Relaxed structures: Fe3Co2Pt6Ni

Hydrostatic pressure was applied to Fe3Co2Pt6Ni. The atoms and the lattice relaxed at each pressure.

Fe3Co2Pt6Ni (Amm2), at 1.5 GPa, spin-polarized, relaxed in PBEsol (VASP):
{"group": "Amm2", "cell": {"a": 2.673, "b": 5.357, "c": 21.931}, "sites": [["Co", "2a", 0, 0, 0.3333], ["Co", "2a", 0, 0, 0.5017], ["Fe", "2a", 0, 0, 0.6674], ["Fe", "2a", 0, 0, 0.8328], ["Fe", "2a", 0, 0, 0.9989], ["Ni", "2a", 0, 0, 0.166], ["Pt", "4e", 0.5, 0.2471, 0.4167], ["Pt", "4e", 0.5, 0.2475, 0.2501], ["Pt", "4e", 0.5, 0.2498, 0.0831]]}

Fe3Co2Pt6Ni (Amm2), at 3 GPa, spin-polarized, relaxed in PBEsol (VASP):
{"group": "Amm2", "cell": {"a": 2.668, "b": 5.348, "c": 21.882}, "sites": [["Co", "2a", 0, 0, 0.3333], ["Co", "2a", 0, 0, 0.5017], ["Fe", "2a", 0, 0, 0.6674], ["Fe", "2a", 0, 0, 0.8328], ["Fe", "2a", 0, 0, 0.999], ["Ni", "2a", 0, 0, 0.166], ["Pt", "4e", 0.5, 0.2472, 0.4167], ["Pt", "4e", 0.5, 0.2475, 0.2501], ["Pt", "4e", 0.5, 0.2498, 0.0832]]}

Fe3Co2Pt6Ni (Amm2), at 4.5 GPa, spin-polarized, relaxed in PBEsol (VASP):
{"group": "Amm2", "cell": {"a": 2.663, "b": 5.338, "c": 21.834}, "sites": [["Co", "2a", 0, 0, 0.3333], ["Co", "2a", 0, 0, 0.5017], ["Fe", "2a", 0, 0, 0.6674], ["Fe", "2a", 0, 0, 0.8328], ["Fe", "2a", 0, 0, 0.999], ["Ni", "2a", 0, 0, 0.166], ["Pt", "4e", 0.5, 0.2472, 0.4167], ["Pt", "4e", 0.5, 0.2476, 0.2501], ["Pt", "4e", 0.5, 0.2498, 0.0832]]}
